ScCu2Ag3 (Imm2)

ScCu2Ag3 was built from ScCu5 (F-43m) by replacing 60% of the Cu by Ag in an ordered pattern.

VASP relaxed the cell in r2SCAN, with PBE PAW potentials (Sc_sv, Cu, Ag), a 500 eV cutoff, Gaussian smearing of 0.1 eV. That geometry also served for the hybrid HSE06 (VASP). A copy was also relaxed with PBEsol (Quantum ESPRESSO) and the machine-learned potential PET-MAD-S 1.6.

Computing times, on virtual CPUs of a shared Intel Xeon server
Method | k-points | One run
r2SCAN (VASP) | 10×10×10 | not given
r2SCAN (GPAW) | 10×10×10 | 4.7 min on 8 CPUs
PBEsol (Quantum ESPRESSO) | 10×10×10 | not given
MS2 (VASP) | 10×10×10 | not given
MS-PBEl (VASP) | 10×10×10 | not given
HSE06 (VASP) | 8×8×8 | not given
PET-MAD-S 1.6 | n/a | under 1 s on 1 CPU
One run is the wall time to compute the 6-atom cell from scratch, at fixed geometry with those k-points, plus any analysis of its bands, orbitals and charges, which differs between methods. HSE06 (VASP) takes its exact exchange from every second k-point along each axis.

HSE06 tends to make a metal's bands too wide and its moments too large, so a GGA is often nearer to measurement. The density of states is a broadened average over interpolated bands, and can be 20% or more from the value at the Fermi level itself. The k-mesh alone can make changes of about 3% in the density of states, so its trend here is hardly resolved.

The crystal is orthorhombic (Imm2). Its primitive cell in fractional coordinates:
a, b, c = 5.153, 5.153, 5.003 Å; α, β, γ = 60.96°, 60.96°, 63.17°
Sc 0.002 0.002 0.998
Ag 0.7447 0.7447 0.7553
Ag 0.3755 0.8751 0.3747
Ag 0.8751 0.3755 0.3747
Cu 0.3763 0.3763 0.8731
Cu 0.3763 0.3763 0.3742

Formation energy (eV/atom): r2SCAN gives −0.088, PBEsol gives −0.117, PET-MAD-S 1.6 gives −0.101
Volume per atom (Å³): r2SCAN gives 16.23, PBEsol gives 15.77, PET-MAD-S 1.6 gives 16.23
Bulk modulus (GPa): PET-MAD-S 1.6 gives 91
Density of states within 0.4 eV of E_F (states/eV per atom): r2SCAN gives 0.52, HSE06 gives 0.43, PBEsol gives 0.54

It has no band gap in r2SCAN. It has none in HSE06 either.

At 0 K, PET-MAD-S 1.6 finds no imaginary vibration in a supercell of 48 atoms.